Computed properties of Na2In2SiGe3O12 (P1)

Na2In2SiGe3O12 was modelled from KInGe2O6 (C2/c) by replacing 25% of the Ge by Si in an ordered pattern, then replacing K by Na.

Structure relaxed by r2SCAN in a DFT program. Also run on that structure: the hybrid HSE06. Relaxed separately: PBEsol.

Computing times, on virtual CPUs of a shared AMD EPYC server
Method | k-points | One run
r2SCAN | 3×3×4 | 94 s on 1 CPU
PBEsol | 3×3×4 | 56 s on 1 CPU
HSE06 | 2×2×2 | 56 s on 1 CPU
HISS+SOC | 2×2×2 | 3.3 min on 2 CPUs
One run is the wall time to compute the 20-atom cell from scratch, at fixed geometry with those k-points, plus any analysis of its bands, orbitals and charges, which differs between methods.

The crystal is triclinic (P1). Its primitive cell in extended XYZ format, in Å:
20
Lattice="5.062 -4.5599 -0.0899 5.1053 4.6062 -0.0928 -1.5518 -0.0077 5.3251" pbc="T T T"
O 5.222 -0.713 3.314
O 3.29 0.757 1.8
O 2.627 -0.776 4.477
O 5.997 0.766 0.659
O 0.765 0.167 2.48
O 7.986 -0.187 2.553
O 8.745 0.266 -0.117
O -0.023 -0.07 5.243
O 6.258 -2.263 0.875
O 2.328 2.204 4.411
O 3.089 -2.179 1.742
O 5.458 2.258 3.44
Na 3.925 -2.767 3.937
Na 4.65 2.8 1.262
Si 1.729 0.826 1.308
Ge 6.899 -0.798 3.808
Ge 7.674 0.874 1.153
Ge 0.955 -0.802 3.959
In 3.895 0.941 3.883
In 4.685 -0.92 1.237

Property | r2SCAN | HSE06 | PBEsol
Band gap (eV) | 3.53 | 4.63 | 2.73
Formation energy (eV/atom) | −2.090 | n/a | −1.935
Volume per atom (Å³) | 12.34 | n/a | 12.39
Mean static permittivity | 8.2 | n/a | 8.9
Bulk modulus (GPa) | n/a | n/a | 85

In r2SCAN the gap is indirect; the valence edge is mainly O p.

At 0 K, r2SCAN finds no imaginary vibration at the zone centre.